Crystal record: SrCaGa2 (Amm2)

The starting structure is a calculated one from the Alexandria database (agm005644200).

Our DFT code relaxed the cell in PBEsol, with our DFT code's soft PAW datasets, plane waves to 420 eV, Gaussian smearing of 0.1 eV.

Computing times, on virtual CPUs of a shared AMD EPYC server
Method | k-points | One run
PBEsol (our DFT code) | 9×10×10 | 49 s on 1 CPU
SCAN+rVV10 (VASP) | 9×10×10 | not given
MS2 (GPAW) | 9×10×10 | not given
HSE06 (our DFT code) | 7×8×8 | 87 s on 4 CPUs
One run is the wall time to compute the 4-atom cell from scratch, at fixed geometry with those k-points, plus any analysis of its bands, orbitals and charges, which differs between methods.

The plasma energy is the unscreened one, from the bands' slopes on the Fermi surface, which was sampled on a fine grid of its own, and not on the k-mesh. It is not the plasmon's energy, which is shifted by transitions between bands. Among metals that have been measured, Drude fits to optical data mostly come within 10% of such values for simple and noble metals. They are up to about 40% lower for transition metals and their compounds, and lower still for strongly correlated ones. The mean over directions is a root mean square. The product ρλ of resistivity and mean free path follows from the Fermi surface alone, which was sampled on a fine grid of its own, and not on the k-mesh. It assumes one mean free path λ for all electrons, and gives neither ρ nor λ by itself. The smaller it is, the less resistivity a thin film's or wire's surfaces add. As a guide to real films it is rough: among metals that have been measured, fits to resistivity against thickness match it for some, and are larger for most, at times tenfold. The mean over directions is a harmonic one.

The crystal is orthorhombic, Amm2 (No. 38), with a = 4.425 Å, b = 4.094 Å, c = 12.022 Å. Its sites are Ca 2b (1/2, 0, 0.2897); Ga 2a (0, 0, 0.7173), 2b (1/2, 0, 0.5903); Sr 2a (0, 0, 0.9983).

Method | Formation energy (eV/atom) | Volume per atom (Å³) | Drude plasma energy (mean over directions), in eV | Resistivity times mean free path, ρλ (mean over directions), in 10⁻¹⁶ Ω m²
PBEsol | −0.438 | 27.22 | 3.79 | 19.7

It has no band gap in PBEsol. It has none in HSE06 either. The machine-learned potential MACE-MPA-0 has no result, as it relaxes the parent to another structure.

At 0 K, PBEsol finds an imaginary vibration in a supercell of 192 atoms, which may only come from too few k-points.